Trigonal SrGeBr from first principles

SrGeBr was modelled from SrCF (C2/m) by replacing C by Ge, then replacing F by Br.

Method
The geometry is from r2SCAN (our DFT code, 500 eV cutoff) under symmetry constraints. Values from the hybrid HSE06 (our DFT code), PBEsol (our DFT code) and the machine-learned potential PET-MAD-S 1.6 follow a separate relaxation.

Computing times, on virtual CPUs of a shared AMD EPYC server
Method | k-points | One run
r2SCAN (our DFT code) | 6×6×6 | 36 s on 1 CPU
r2SCAN (VASP) | 6×6×6 | not given
PBEsol (our DFT code) | 6×6×6 | 26 s on 1 CPU
M11-L (VASP) | 6×6×6 | not given
r2SCAN+rVV10 (our DFT code) | 6×6×6 | 28 s on 1 CPU
HISS (our DFT code) | 4×4×4 | 43 s on 2 CPUs
HSE06 (our DFT code) | 4×4×4 | 41 s on 2 CPUs
PET-MAD-S 1.6 | n/a | under 1 s on 1 CPU
One run is the wall time to compute the 6-atom cell from scratch, at fixed geometry with those k-points, plus any analysis of its bands, orbitals and charges, which differs between methods. Semilocal runs correct the energies, forces and stresses of HISS (our DFT code) and HSE06 (our DFT code) for a coarse k-mesh, and a single run's time leaves them out.

An atom moved by 1.4 Å as the cell relaxed, so its bonds may not be those that it was built with. The cell's proportions changed by 42% as it relaxed. The formation energy's elemental references include the Br2 molecule. The HSE06 k-mesh is coarse, which can put its gap about 0.1 eV off. A review of the runs doubts the volume per atom from PBEsol (our DFT code), as the cell may not be fully relaxed.

Structure
The crystal is trigonal (R-3m). Its primitive cell in extended XYZ format, in Å:
6
Lattice="3.6847 -2.1396 -0.395 3.6847 2.1396 -0.395 -1.198 0 12.0027" pbc="T T T"
Ge 2.507 0 0.21
Ge 3.664 0 11.003
Br 0.808 0 7.54
Br 5.363 0 3.673
Sr 0.267 0 2.491
Sr 5.904 0 8.721

Sr has 3 Br at 3.01 and 3 Ge at 3.20 Å.

Stability
At 0 K, r2SCAN finds no imaginary vibration at the zone centre, though PBEsol finds almost no stiffness against one strain.

Properties
Band gap (eV): r2SCAN gives 0.00, HSE06 gives 0.21, PBEsol gives 0.00
Formation energy (eV/atom): r2SCAN gives −1.496, HSE06 gives −1.382, PBEsol gives −1.356, PET-MAD-S 1.6 gives −1.508
Volume per atom (Å³): r2SCAN gives 31.20, HSE06 gives 32.41, PBEsol gives 33.18, PET-MAD-S 1.6 gives 30.89
Bulk modulus (GPa): PET-MAD-S 1.6 gives 19
Shear modulus (GPa): PET-MAD-S 1.6 gives 11
Debye temperature from elasticity (K): PET-MAD-S 1.6 gives 169

It has no band gap in r2SCAN.